Relaxed structures: SnSi3Ge4

In SnSi3Ge4, one Si atom in 12 (site 3 of 3) was replaced by B, Ga or Sb. All runs used one cell of 32 atoms, in which the atoms and the lattice relaxed.

SnSi3Ge4 (C2), relaxed in PBEsol:
{"group": "C2", "cell": {"a": 8.04, "b": 22.602, "c": 5.681, "beta": 134.95}, "sites": [["Ge", "4c", 0.2175, 0.25, 0.9676], ["Ge", "4c", 0.2415, 0.1194, 0.5116], ["Ge", "4c", 0.2415, 0.3805, 0.4715], ["Ge", "4c", 0.25, 0.5, 0.9891], ["Si", "2a", 0, 0.0625, 0], ["Si", "2a", 0, 0.3154, 0], ["Si", "2a", 0, 0.5575, 0], ["Si", "2b", 0, 0.1846, 0.5], ["Si", "2b", 0, 0.4375, 0.5], ["Si", "2b", 0, 0.9425, 0.5], ["Sn", "2a", 0, 0.8146, 0], ["Sn", "2b", 0, 0.6854, 0.5]]}

B substituting for Si (site 3 of 3) in SnSi3Ge4 (C2), 1 in 12, relaxed in PBEsol:
32
Lattice="5.6359 -5.6012 0 -5.6403 -5.6056 0 -2.8201 -2.8028 -11.2484" pbc="T T T"
Si -0.003 -7.004 -10.02
Si -5.641 -7.006 -9.946
Si -2.821 -4.204 -9.853
Si -2.823 -9.807 -9.79
Ge 1.439 -8.29 -8.58
Ge -1.445 -5.718 -8.58
Ge -1.452 -11.349 -8.504
Ge -4.193 -8.265 -8.504
Sn 0.043 -9.828 -7.025
Si 2.825 -7.078 -7.037
Si -2.831 -6.93 -7.037
Sn -0.048 -4.181 -7.025
Ge -1.583 -8.388 -5.623
Ge 1.577 -5.621 -5.623
Ge -3.915 -5.454 -5.452
Ge -1.726 -2.953 -5.452
Si -2.823 -9.807 -4.155
Sn -5.641 -7.006 -4.236
Sn -0.003 -7.004 -4.109
B -2.821 -4.204 -4.144
Ge 1.596 -8.647 -2.846
Ge -1.601 -5.361 -2.846
Ge 4.19 -5.504 -2.68
Ge 1.445 -2.899 -2.68
Si 2.796 -7.051 -1.456
Si -2.802 -6.957 -1.456
Si 0.055 -9.784 -1.354
Si -0.06 -4.225 -1.354
Ge -1.377 -8.315 -0.044
Ge -4.227 -5.665 -0.012
Ge 1.371 -5.693 -0.044
Ge -1.414 -2.742 -0.012

Ga substituting for Si (site 3 of 3) in SnSi3Ge4 (C2), 1 in 12, relaxed in PBEsol:
32
Lattice="5.6735 -5.6683 0 -5.6662 -5.6609 0 -2.8331 -2.8305 -11.429" pbc="T T T"
Ge -4.268 -11.291 -11.418
Ge -1.389 -8.532 -11.418
Si -2.828 -9.911 -10.055
Si -5.665 -7.077 -10.118
Si 0.005 -7.081 -10.077
Si -2.832 -4.247 -9.987
Ge -1.473 -11.419 -8.738
Ge -4.184 -8.404 -8.738
Ge 1.472 -8.387 -8.68
Ge -1.463 -5.774 -8.68
Sn -0.008 -9.928 -7.194
Si -2.841 -7.107 -7.222
Si 2.85 -7.055 -7.222
Sn 0.017 -4.233 -7.194
Ge -4.06 -5.675 -5.767
Ge -1.605 -2.818 -5.767
Ge -1.587 -8.493 -5.702
Ge 1.596 -5.669 -5.702
Sn -5.665 -7.077 -4.266
Si -2.828 -9.911 -4.217
Sn 0.005 -7.081 -4.208
Ga -2.832 -4.247 -4.216
Ge -1.449 -11.222 -2.741
Ge 1.474 -8.602 -2.677
Ge -1.465 -5.56 -2.677
Ge 1.458 -2.94 -2.741
Si -2.83 -7.097 -1.413
Si 2.84 -7.064 -1.413
Si -0.006 -9.909 -1.307
Si 0.015 -4.252 -1.307
Ge -4.255 -5.727 0
Ge -1.41 -2.766 0

Sb substituting for Si (site 3 of 3) in SnSi3Ge4 (C2), 1 in 12, relaxed in PBEsol:
32
Lattice="5.7326 -5.727 0 -5.7786 -5.773 0 -2.8893 -2.8865 -11.3025" pbc="T T T"
Ge -4.386 -11.476 -11.27
Ge -7.23 -8.719 -11.281
Ge -1.45 -8.672 -11.27
Ge -4.338 -5.702 -11.281
Si -2.918 -10.074 -9.956
Si -5.784 -7.21 -10.016
Si -0.029 -7.187 -9.979
Si -2.895 -4.324 -9.892
Ge -1.554 -11.602 -8.658
Ge -4.282 -8.546 -8.658
Ge 1.469 -8.501 -8.606
Ge -1.526 -5.874 -8.606
Sn -0.083 -10.038 -7.179
Si -2.898 -7.246 -7.178
Si 2.841 -7.129 -7.178
Sn 0.026 -4.337 -7.179
Ge -4.288 -5.886 -5.789
Ge -1.502 -2.762 -5.789
Ge -1.668 -8.64 -5.644
Ge 1.61 -5.735 -5.644
Si -2.918 -10.074 -4.169
Sn -0.029 -7.187 -4.218
Sb -2.895 -4.324 -4.183
Sn -5.784 -7.21 -4.138
Ge 4.235 -5.605 -2.681
Ge 1.486 -2.997 -2.681
Ge 1.345 -8.62 -2.541
Ge -1.403 -5.755 -2.541
Si -2.928 -7.236 -1.369
Si 2.87 -7.139 -1.369
Si -0.077 -10.084 -1.249
Si 0.019 -4.291 -1.249
